Relaxed structures: ZrTaTe4

The amount of Br in ZrTaTe4 was varied, by putting it in place of one Te atom (next to 3 Zr) in cells of 24 and 6 atoms. In each cell the atoms and the lattice relaxed.

Br substituting for Te (next to 3 Zr) in ZrTaTe4 (P-3m1), 6.25% Br, relaxed in rev-vdW-DF2 (VASP):
{"group": "P3m1", "cell": {"a": 7.566, "c": 13.536}, "sites": [["Br", "1a", 0, 0, 0.3757], ["Ta", "1c", "2/3", "1/3", 0.0001], ["Ta", "3d", 0.1669, 0.3339, 0.9986], ["Te", "1a", 0, 0, 0.8672], ["Te", "1b", "1/3", "2/3", 0.1303], ["Te", "1b", "1/3", "2/3", 0.6395], ["Te", "3d", 0.0017, 0.5009, 0.3604], ["Te", "3d", 0.3321, 0.166, 0.1308], ["Te", "3d", 0.3328, 0.1664, 0.638], ["Te", "3d", 0.5004, 0.0007, 0.8675], ["Zr", "1c", "2/3", "1/3", 0.4991], ["Zr", "3d", 0.1688, 0.3377, 0.5007]]}

Br substituting for Te (next to 3 Zr) in ZrTaTe4 (P-3m1), 25% Br, relaxed in rev-vdW-DF2 (VASP) (doubtful):
6
Lattice="1.8589 3.2197 0 1.8589 -3.2197 0 0 0 -13.6987" pbc="T T T"
Ta 0 0 -13.66
Te 1.859 1.073 -11.856
Te 1.859 -1.073 -8.734
Zr 0 0 -6.859
Br 1.859 1.073 -5.061
Te 1.859 -1.073 -1.777
